Relaxed structures: KInHf2Se6

Hydrostatic pressure was applied to KInHf2Se6. The atoms and the lattice relaxed at each pressure.

KInHf2Se6 (Amm2), at 2 GPa, relaxed in PBEsol (VASP) (doubtful: the cell's symmetry or starting geometry may have kept it from a lower structure):
{"group": "Amm2", "cell": {"a": 9.99, "b": 7.439, "c": 7.26}, "sites": [["Hf", "4c", 0.251, 0, 0.5215], ["In", "2b", 0.5, 0, 0.8491], ["K", "2a", 0, 0, 0.0006], ["Se", "2a", 0, 0, 0.4788], ["Se", "2b", 0.5, 0, 0.4712], ["Se", "8f", 0.2734, 0.2229, 0.8038]]}

KInHf2Se6 (Amm2), at 6 GPa, relaxed in PBEsol (VASP):
{"group": "Amm2", "cell": {"a": 9.387, "b": 7.823, "c": 6.562}, "sites": [["Hf", "4c", 0.2624, 0, 0.5154], ["In", "2b", 0.5, 0, 0.9279], ["K", "2a", 0, 0, 0.9896], ["Se", "2a", 0, 0, 0.4611], ["Se", "2b", 0.5, 0, 0.3328], ["Se", "8f", 0.2724, 0.2024, 0.8289]]}
